Magnetic moments of Cr3Fe2Si3 (Ibam)

The starting structure is that of Cr3V2Si3 (Ibam), with V replaced by Fe.

VASP relaxed the atoms and the lattice in PBE, with PBE PAW potentials (Si, Cr_pv, Fe_pv), a 520 eV cutoff, Gaussian smearing of 0.1 eV and 6×6×6 k-points along the computed cell's own vectors. The spins are collinear and spin–orbit coupling is left out, so no moment has an orbital part. An atom's moment is the part within a sphere round it, so the atoms' moments needn't add up to the cell's. In a test, such moments on V to Ni lay typically 0.2 to 0.4 μB from measured ordered moments. In a test, a search of spin orders like the one below ended with antiparallel spins for three in four known antiferromagnets, and with parallel ones for seven in eight ferromagnets.

Computing times, on virtual CPUs of a shared Intel Xeon server
Method | k-points | Work | Runs | Total CPU time
PBE (VASP) | 6×6×6 | 1 cell of 16 atoms, relaxed | 6 | 4.7 h
A total includes any relaxation, mostly from another method's geometry, and further runs for band edges, spin states, other properties or references, whose cells and meshes can differ.

The PBE formation energy is against the pure elements, each relaxed by the same method, and has no fitted corrections. In a test on known compounds, such values lay typically 0.05 eV per atom from measured enthalpies, and over 0.18 in one case of ten. It doesn't show whether the crystal is stable against other compounds.

The crystal is orthorhombic (Ibam). Its 16-atom cell in JSON:
{"lattice_angstrom": [[-4.4911, 4.499, 2.2791], [4.4911, -4.499, 2.2791], [4.4911, 4.499, -2.2791]], "species": ["Si", "Si", "Si", "Si", "Si", "Si", "Cr", "Cr", "Cr", "Cr", "Cr", "Cr", "Fe", "Fe", "Fe", "Fe"], "fractional": [[0.25, 0.25, 0.0], [0.75, 0.75, 0.0], [0.666, 0.1746, 0.8407], [0.334, 0.8254, 0.1593], [0.166, 0.3254, 0.4914], [0.834, 0.6746, 0.5086], [0.272, 0.5695, 0.8415], [0.728, 0.4305, 0.1585], [0.228, 0.0695, 0.2975], [0.772, 0.9305, 0.7025], [0.25, 0.75, 0.5], [0.75, 0.25, 0.5], [0.5764, 0.7234, 0.2998], [0.4236, 0.2766, 0.7002], [0.0764, 0.7766, 0.853], [0.9236, 0.2234, 0.147]]}

Spin moments in μB, in the same order of atoms:
PBE: 0.00 0.00 0.00 0.00 0.00 0.00 −0.46 0.46 −0.46 0.46 0.00 0.00 1.35 −1.35 −1.35 1.35

Net spin moment of the 16-atom cell: PBE gives 0.00 μB
Formation energy: PBE gives −0.310 eV/atom
Volume: PBE gives 11.51 Å³ per atom

In PBE the state given has antiparallel spins that cancel, and no gap or one of under 0.1 eV. Its spins started with sizes of 3 μB on Fe. The crystal was first relaxed from a start with parallel spins, and two other patterns of signs were then tried at that geometry. The lower lay 6 meV per atom of Fe below the first state, so it was relaxed in its turn and is the one given. The first had parallel spins, with a net moment of 5.98 μB for this cell. So small a difference leaves the true order open. The relaxation kept the symmetry of the atoms and their starting spins. Any distortions of under 0.02 Å were then averaged out.